Relaxed structures: CoPt

Films of CoPt with (110) faces were cut to different thicknesses. Each has the bulk's composition, and bare surfaces. The in-plane lattice was held at the bulk's, and all atoms relaxed.

The (110) surface of CoPt (P4/mmm), 11.3 Å film, spin-polarized, relaxed in PBEsol (GPAW):
12
Lattice="3.6782 0 0 0 3.7576 0 0 0 22.3847" pbc="T T F"
Pt 1.839 0 6.501
Co 0 1.879 6.607
Co 0 0 8.295
Pt 1.839 1.879 8.38
Pt 1.839 0 10.25
Co 0 1.879 10.288
Co 0 0 12.097
Pt 1.839 1.879 12.134
Pt 1.839 0 14.004
Co 0 1.879 14.09
Co 0 0 15.778
Pt 1.839 1.879 15.883
